Relaxed structures: Sc5PdGa4

Films of Sc5PdGa4 with (110) faces were cut to different thicknesses. Each has the bulk's composition, and bare surfaces. The in-plane lattice was held at the bulk's, and all atoms relaxed.

Sc5PdGa4 (P4/mmm), relaxed in r2SCAN+SOC:
{"group": "P4/mmm", "cell": {"a": 3.352, "c": 16.484}, "sites": [["Ga", "2h", 0.5, 0.5, 0.1011], ["Ga", "2h", 0.5, 0.5, 0.303], ["Pd", "1d", 0.5, 0.5, 0.5], ["Sc", "1a", 0, 0, 0], ["Sc", "2g", 0, 0, 0.2021], ["Sc", "2g", 0, 0, 0.4035]]}

The (110) surface of Sc5PdGa4 (P4/mmm), 4.7 Å film, relaxed in r2SCAN:
20
Lattice="16.4761 0 0 0 4.7415 0 0 0 15.3499" pbc="T T F"
Sc 3.325 2.371 6.318
Sc 13.151 2.371 6.318
Ga 4.913 0 6.405
Ga 11.563 0 6.405
Sc 0 2.371 6.357
Sc 6.551 2.371 6.508
Sc 9.925 2.371 6.508
Ga 1.695 0 6.575
Ga 14.782 0 6.575
Pd 8.238 0 6.789
Pd 8.238 2.371 8.561
Sc 6.551 0 8.841
Sc 9.925 0 8.841
Ga 1.695 2.371 8.775
Ga 14.782 2.371 8.775
Ga 4.913 2.371 8.945
Ga 11.563 2.371 8.945
Sc 0 0 8.993
Sc 3.325 0 9.032
Sc 13.151 0 9.032

The (110) surface of Sc5PdGa4 (P4/mmm), 4.7 Å film, relaxed in PBEsol:
20
Lattice="16.3172 0 0 0 4.6999 0 0 0 15.3499" pbc="T T F"
Sc 3.241 2.35 6.27
Sc 13.077 2.35 6.27
Sc 0 2.35 6.391
Ga 4.798 0 6.54
Ga 11.519 0 6.54
Sc 6.505 2.35 6.512
Sc 9.812 2.35 6.512
Ga 1.689 0 6.594
Ga 14.628 0 6.594
Pd 8.159 0 6.799
Pd 8.159 2.35 8.55
Sc 6.505 0 8.837
Sc 9.812 0 8.837
Ga 1.689 2.35 8.756
Ga 4.798 2.35 8.81
Ga 11.519 2.35 8.81
Ga 14.628 2.35 8.756
Sc 0 0 8.959
Sc 3.241 0 9.08
Sc 13.077 0 9.08

The (110) surface of Sc5PdGa4 (P4/mmm), 7.0 Å film, relaxed in r2SCAN:
30
Lattice="16.4761 0 0 0 4.7415 0 0 0 17.6998" pbc="T T F"
Ga 4.961 0 6.296
Ga 11.515 0 6.296
Ga 1.68 0 6.397
Ga 14.797 0 6.397
Sc 3.34 2.371 6.386
Sc 13.136 2.371 6.386
Sc 0 2.371 6.517
Sc 6.6 2.371 6.486
Sc 9.876 2.371 6.486
Pd 8.238 0 6.746
Sc 0 0 8.85
Sc 3.359 0 8.85
Sc 6.633 0 8.85
Sc 9.844 0 8.85
Sc 13.117 0 8.85
Ga 1.742 2.371 8.85
Ga 4.968 2.371 8.85
Pd 8.238 2.371 8.85
Ga 11.508 2.371 8.85
Ga 14.734 2.371 8.85
Pd 8.238 0 10.954
Sc 0 2.371 11.182
Sc 6.6 2.371 11.214
Sc 9.876 2.371 11.214
Ga 1.68 0 11.303
Ga 14.797 0 11.303
Sc 3.34 2.371 11.314
Sc 13.136 2.371 11.314
Ga 4.961 0 11.404
Ga 11.515 0 11.404

The (110) surface of Sc5PdGa4 (P4/mmm), 7.0 Å film, relaxed in PBEsol:
30
Lattice="16.3172 0 0 0 4.6999 0 0 0 17.6998" pbc="T T F"
Ga 1.659 0 6.434
Ga 4.916 0 6.354
Ga 11.401 0 6.354
Ga 14.658 0 6.434
Sc 3.309 2.35 6.448
Sc 13.008 2.35 6.448
Sc 0 2.35 6.524
Sc 6.563 2.35 6.491
Sc 9.755 2.35 6.491
Pd 8.159 0 6.746
Sc 0 0 8.85
Sc 3.318 0 8.85
Sc 6.573 0 8.85
Sc 9.744 0 8.85
Sc 13 0 8.85
Ga 1.699 2.35 8.85
Ga 4.944 2.35 8.85
Pd 8.159 2.35 8.85
Ga 11.374 2.35 8.85
Ga 14.618 2.35 8.85
Pd 8.159 0 10.954
Sc 0 2.35 11.176
Sc 6.563 2.35 11.208
Sc 9.755 2.35 11.208
Ga 1.659 0 11.266
Ga 4.916 0 11.346
Ga 11.401 0 11.346
Ga 14.658 0 11.266
Sc 3.309 2.35 11.251
Sc 13.008 2.35 11.251

The (110) surface of Sc5PdGa4 (P4/mmm), 9.4 Å film, relaxed in r2SCAN+SOC:
40
Lattice="16.4783 0 0 0 4.7411 0 0 0 20.0498" pbc="T T F"
Ga 1.666 0 6.442
Ga 4.937 0 6.373
Ga 11.541 0 6.373
Ga 14.812 0 6.442
Sc 0 2.371 6.366
Sc 3.316 2.371 6.386
Sc 13.162 2.371 6.386
Sc 6.614 2.371 6.48
Sc 9.864 2.371 6.48
Pd 8.239 0 6.752
Ga 1.659 2.371 8.745
Ga 14.819 2.371 8.745
Sc 6.643 0 8.847
Sc 9.835 0 8.847
Ga 4.981 2.371 8.789
Pd 8.239 2.371 8.849
Ga 11.497 2.371 8.789
Sc 0 0 8.9
Sc 3.322 0 8.887
Sc 13.156 0 8.887
Sc 0 2.371 11.149
Pd 8.239 0 11.2
Sc 3.322 2.371 11.163
Sc 6.643 2.371 11.203
Sc 9.835 2.371 11.203
Sc 13.156 2.371 11.163
Ga 1.659 0 11.304
Ga 4.981 0 11.26
Ga 11.497 0 11.26
Ga 14.819 0 11.304
Pd 8.239 2.371 13.298
Sc 6.614 0 13.57
Sc 9.864 0 13.57
Ga 1.666 2.371 13.608
Ga 14.812 2.371 13.608
Sc 0 0 13.684
Sc 3.316 0 13.664
Sc 13.162 0 13.664
Ga 4.937 2.371 13.677
Ga 11.541 2.371 13.677
